Relaxed structures: PtAl4

Films of PtAl4 with (110) faces were cut to different thicknesses. Each has the bulk's composition, and bare surfaces. Indices refer to the conventional cell of the ordered crystal (I4/m). On the cubic axes of the simpler crystal in which Al and Pt aren't told apart, (110) is of the type {210}. The in-plane lattice was held at the bulk's, and all atoms relaxed.

The (110) surface of PtAl4 (I4/m), 4.4 Å film, relaxed in PBEsol (GPAW):
5
Lattice="3.9574 0 0 -1.9787 4.3855 0 0 0 16.5751" pbc="T T F"
Al 0 3.746 6.69
Al 1.979 1.905 7.261
Pt 0 0 8.288
Al 0 2.48 9.314
Al 1.979 0.639 9.886

The (110) surface of PtAl4 (I4/m), 8.8 Å film, relaxed in PBEsol (GPAW):
10
Lattice="3.9574 0 0 -1.9787 4.3855 0 0 0 20.9502" pbc="T T F"
Al 1.979 3.261 6.414
Al 1.979 0.733 6.918
Al 0 2.752 8.517
Pt 0 0.225 8.61
Al 1.979 0.945 10.057
Al 1.979 3.441 10.893
Pt 0 4.16 12.34
Al 0 1.634 12.433
Al 1.979 3.652 14.032
Al 1.979 1.125 14.536

The (110) surface of PtAl4 (I4/m), 13.1 Å film, relaxed in PBEsol (GPAW):
15
Lattice="3.9574 0 0 -1.9787 4.3855 0 0 0 25.3253" pbc="T T F"
Al 1.979 3.514 6.397
Al 1.979 0.985 6.936
Al 0 2.959 8.466
Pt 0 0.406 8.647
Al 1.979 1.121 10.057
Al 1.979 3.653 10.912
Al 0 1.884 11.764
Pt 1.979 0 12.663
Al 1.979 2.502 13.561
Al 0 0.733 14.413
Al 0 3.265 15.268
Pt 1.979 3.98 16.678
Al 1.979 1.426 16.859
Al 0 3.401 18.389
Al 0 0.871 18.928
